Trigonal SrNiAuAg from first principles

SrNiAuAg was modelled from SrNiCuZn (R3m) by replacing Cu by Au, then replacing Zn by Ag.

The geometry is from r2SCAN (our DFT code, 500 eV cutoff) under symmetry constraints. Values from the hybrid HSE06 (our DFT code), PBEsol (our DFT code) and the machine-learned potential MACE-MPA-0 follow a separate relaxation.

Computing times, on virtual CPUs of a shared AMD EPYC server
Method | k-points | One run
r2SCAN (our DFT code) | 11×11×11 | 1.8 min on 1 CPU
PBEsol (our DFT code) | 11×11×11 | 50 s on 1 CPU
SCAN (VASP) | 11×11×11 | not given
OFR2 (VASP) | 11×11×11 | not given
HSE06 (our DFT code) | 9×9×9 | 59 s on 8 CPUs
HSE12 (our DFT code) | 9×9×9 | 64 s on 8 CPUs
MACE-MPA-0 | n/a | under 1 s on 1 CPU
PBEsol+DMFT (w2dynamics) | 10×10×10 | not given
One run is the wall time to compute the 4-atom cell from scratch, at fixed geometry with those k-points, plus any analysis of its bands, orbitals and charges, which differs between methods. DMFT's k-points and times are for primitive cells, which can have fewer atoms, and one run covers its bands and all the iterations of its loop.

The properties listed below are for a state with no moment on Ni. The Fermi velocity is from interpolated bands, which at times puts it 10 to 20% too low. HSE06 tends to make a metal's bands too wide and its moments too large, so a GGA is often nearer to measurement. The density of states is a broadened average over interpolated bands, and can be 20% or more from the value at the Fermi level itself.

The crystal is trigonal (R3m). Its primitive cell in POSCAR format:
SrNiAuAg
1.0
2.2481 3.8938 0
-2.2481 3.8938 0
0 -2.5959 5.1642
Ni Au Ag Sr
1 1 1 1
Direct
0.8166 0.8166 0.4498
0.1982 0.1982 0.5947
0.482 0.482 0.4461
0.0005 0.0005 0.0016

At 0 K, r2SCAN finds no imaginary vibration at the zone centre.

Property | r2SCAN | HSE06 | PBEsol | MACE-MPA-0
Formation energy (eV/atom) | −0.199 | −0.166 | −0.179 | −0.207
Volume per atom (Å³) | 22.60 | 22.96 | 22.02 | 23.34
Bulk modulus (GPa) | n/a | 51 | 57 | 48
Density of states at E_F (states/eV per atom) | 0.50 | 0.36 | 0.50 | n/a
Shear modulus (GPa) | n/a | n/a | 23 | 21
Debye temperature from elasticity (K) | n/a | n/a | 197 | 187
Highest phonon at Γ (cm⁻¹) | 203 | 195 | 212 | 178
Mean Fermi velocity (10⁵ m/s) | 5.5 | 7.4 | 5.5 | n/a

It has no band gap in r2SCAN. It has none in HSE06 or HSE12 either. Dynamical mean-field theory (PBEsol+DMFT in w2dynamics; U = 8.5 eV and J = 0.93 eV on Ni d) describes the paramagnet at 600 K. Such results depend on U and J. The paramagnet is a Fermi liquid. It has a mass enhancement of 1.5 and no large unscreened d moment.